Relaxed structures: InSb

In InSb, every In atom was replaced by Al or Ga. Each began in the structure of InSb, and the atoms and the lattice relaxed within its symmetry.

GaSb (F-43m), relaxed in SCAN (GPAW):
{"group": "F-43m", "cell": {"a": 6.105}, "sites": [["Ga", "4a", 0, 0, 0], ["Sb", "4d", 0.25, 0.25, 0.75]]}

GaSb (F-43m), held on the lattice of InSb, relaxed in r2SCAN (VASP):
{"group": "F-43m", "cell": {"a": 6.559}, "sites": [["Ga", "4a", 0, 0, 0], ["Sb", "4d", 0.25, 0.25, 0.75]]}

GaSb (F-43m), held on the lattice of InSb, relaxed in SCAN (GPAW):
{"group": "F-43m", "cell": {"a": 6.51}, "sites": [["Ga", "4a", 0, 0, 0], ["Sb", "4d", 0.25, 0.25, 0.75]]}
